Cu2SnSb2 (R-3m)

This crystal was modelled from Au2SnSb2 (R-3m) by replacing Au by Cu.

VASP relaxed the cell in r2SCAN, with PBE PAW potentials (Cu, Sn_d, Sb), a 500 eV cutoff, Gaussian smearing of 0.1 eV. A copy was also relaxed with PBEsol (VASP) and the machine-learned potential PET-OMat-S.

Computing times, on virtual CPUs of a shared AMD EPYC server
Method | k-points | One run
r2SCAN (VASP) | 13×13×13 | not given
r2SCAN (GPAW) | 13×13×13 | 31 min on 8 CPUs
PBEsol (VASP) | 13×13×13 | not given
HLE17 (VASP) | 13×13×13 | not given
PET-OMat-S | n/a | under 1 s on 1 CPU
One run is the wall time to compute the 5-atom cell from scratch, at fixed geometry with those k-points, plus any analysis of its bands, orbitals and charges, which differs between methods.

A machine-learned potential finds that this structure, once disturbed, distorts and gains at least 45 meV per atom. The density of states is a broadened average over interpolated bands, and can be 20% or more from the value at the Fermi level itself. The k-mesh alone can make changes of about 3% in the density of states, so its trend here is hardly resolved.

Method | Formation energy (eV/atom) | Volume per atom (Å³) | Density of states at E_F (states/eV per atom)
r2SCAN | 0.173 | 21.14 | 0.47
PBEsol | 0.106 | 20.64 | 0.48
PET-OMat-S | 0.136 | 21.56 | n/a

It has no band gap in r2SCAN.

At 0 K, PET-OMat-S finds almost no stiffness against one strain. In r2SCAN it is unstable against its elements.

The crystal is trigonal (R-3m). Its primitive cell in POSCAR format:
Cu2SnSb2
1.0
-4.0205 0 0
2.0102 -3.4818 0
2.0102 1.1606 7.5522
Sn Sb Cu
1 2 2
Direct
0 0 0
0.4285 0.2143 0.6428
0.5715 0.7857 0.3572
0.7907 0.3953 0.186
0.2093 0.6047 0.814